Computed properties of Hf3NbC2Si2 (P3m1)

The starting structure is that of Ti3NbAl2C2 (P3m1), with Ti replaced by Hf and Al replaced by Si.

How was it computed?
The geometry is from r2SCAN (our DFT code, 500 eV cutoff) under symmetry constraints. Values from PBEsol (our DFT code) follow a separate relaxation.

Computing times, on virtual CPUs of a shared AMD EPYC server
Method | k-points | One run
r2SCAN (our DFT code) | 14×14×3 | 86 s on 1 CPU
PBEsol (our DFT code) | 14×14×3 | 56 s on 1 CPU
SCAN+rVV10 (VASP) | 14×14×3 | not given
r2SCAN+rVV10 (our DFT code) | 14×14×3 | 61 s on 1 CPU
HSE06 (our DFT code) | 11×11×3 | 90 s on 6 CPUs
HISS (our DFT code) | 11×11×3 | 72 s on 6 CPUs
PBEsol+DMFT (w2dynamics) | 14×14×4 | not given
One run is the wall time to compute the 8-atom cell from scratch, at fixed geometry with those k-points, plus any analysis of its bands, orbitals and charges, which differs between methods. DMFT's k-points and times are for primitive cells, which can have fewer atoms, and one run covers its bands and all the iterations of its loop.

The formation energy's elemental references include diamond-cubic C. The resistivity is only the part that phonons cause in a perfect, ordered crystal, by the Boltzmann equation with harmonic phonons and no thermal expansion. In tests, half of 74 compounds measured 1.1 to 2 times r2SCAN's value, or 1.2 to 2.1 times PBEsol's, in part from their defects. A quarter measured more, carbides often several times as much, and a few about a third less than was computed. Spin-orbit coupling is left out, and can matter with Hf: in tests with Ta, W, Re, Ir and Pt, leaving it out put the resistivity 4 to 36% low. The mean over directions is the inverse of the mean conductivity, and is near a polycrystal's value.

What does the calculation predict?
Formation energy (eV/atom): r2SCAN gives −0.805, PBEsol gives −0.802
Volume per atom (Å³): r2SCAN gives 15.03, PBEsol gives 14.72
Resistivity from phonons at 300 K (mean over directions), in μΩ cm: r2SCAN gives 46.4, PBEsol gives 34.8
Bulk modulus (GPa): PBEsol gives 185

It has no band gap in r2SCAN, and the states at the Fermi level are mainly Hf d and Nb d. It has none in HSE06 or HISS either. Dynamical mean-field theory (PBEsol+DMFT in w2dynamics; U = 3 eV and J = 0.48 eV on Nb d) describes the paramagnet at 600 K. Such results depend on U and J. The paramagnet is a Fermi liquid. It has a mass enhancement of 1.0 and no large unscreened d moment.

What is known of its stability?
At 0 K, r2SCAN finds no imaginary vibration in a supercell of 400 atoms.

Where are the atoms?
Trigonal, P3m1 (No. 156), with a = 3.246 Å, c = 13.169 Å
C 1c (2/3, 1/3, 0.4956), 1c (2/3, 1/3, 0.0016)
Si 1b (1/3, 2/3, 0.7484), 1a (0, 0, 0.2552)
Nb 1b (1/3, 2/3, 0.4032)
Hf 1a (0, 0, 0.5915), 1a (0, 0, 0.9051), 1b (1/3, 2/3, 0.0994)